Relaxed structures: Sc3AgIn2

In Sc3AgIn2, every Ag atom was replaced by Mg or Au. Each began in the structure of Sc3AgIn2, and the atoms and the lattice relaxed within its symmetry.

Sc3AgIn2 (P4/mmm), relaxed in N12 (VASP):
{"group": "P4/mmm", "cell": {"a": 3.359, "c": 11.204}, "sites": [["Ag", "1d", 0.5, 0.5, 0.5], ["In", "2h", 0.5, 0.5, 0.1754], ["Sc", "1a", 0, 0, 0], ["Sc", "2g", 0, 0, 0.3468]]}

Sc3AgIn2 (P4/mmm), relaxed in LAK (VASP):
{"group": "P4/mmm", "cell": {"a": 3.499, "c": 11.19}, "sites": [["Ag", "1d", 0.5, 0.5, 0.5], ["In", "2h", 0.5, 0.5, 0.1777], ["Sc", "1a", 0, 0, 0], ["Sc", "2g", 0, 0, 0.3468]]}

Sc3AgIn2 (P4/mmm), relaxed in HSE06 (our DFT code):
{"group": "P4/mmm", "cell": {"a": 3.426, "c": 11.117}, "sites": [["Ag", "1d", 0.5, 0.5, 0.5], ["In", "2h", 0.5, 0.5, 0.1755], ["Sc", "1a", 0, 0, 0], ["Sc", "2g", 0, 0, 0.3491]]}

Sc3MgIn2 (P4/mmm), relaxed in PBEsol (our DFT code):
{"group": "P4/mmm", "cell": {"a": 3.518, "c": 10.554}, "sites": [["In", "2h", 0.5, 0.5, 0.1718], ["Mg", "1d", 0.5, 0.5, 0.5], ["Sc", "1a", 0, 0, 0], ["Sc", "2g", 0, 0, 0.3352]]}

Sc3MgIn2 (P4/mmm), relaxed in HSE06 (our DFT code):
{"group": "P4/mmm", "cell": {"a": 3.559, "c": 10.609}, "sites": [["In", "2h", 0.5, 0.5, 0.1731], ["Mg", "1d", 0.5, 0.5, 0.5], ["Sc", "1a", 0, 0, 0], ["Sc", "2g", 0, 0, 0.3374]]}

Sc3AuIn2 (P4/mmm), relaxed in N12 (VASP):
{"group": "P4/mmm", "cell": {"a": 3.309, "c": 11.46}, "sites": [["Au", "1d", 0.5, 0.5, 0.5], ["In", "2h", 0.5, 0.5, 0.1758], ["Sc", "1a", 0, 0, 0], ["Sc", "2g", 0, 0, 0.3509]]}

Sc3AuIn2 (P4/mmm), relaxed in LAK (VASP):
{"group": "P4/mmm", "cell": {"a": 3.373, "c": 11.855}, "sites": [["Au", "1d", 0.5, 0.5, 0.5], ["In", "2h", 0.5, 0.5, 0.176], ["Sc", "1a", 0, 0, 0], ["Sc", "2g", 0, 0, 0.3535]]}

Sc3AuIn2 (P4/mmm), relaxed in HSE06 (our DFT code) (doubtful: it relaxed to a cell whose proportions differ from the given one's by over 8%):
{"group": "P4/mmm", "cell": {"a": 3.43, "c": 11.023}, "sites": [["Au", "1d", 0.5, 0.5, 0.5], ["In", "2h", 0.5, 0.5, 0.175], ["Sc", "1a", 0, 0, 0], ["Sc", "2g", 0, 0, 0.3524]]}
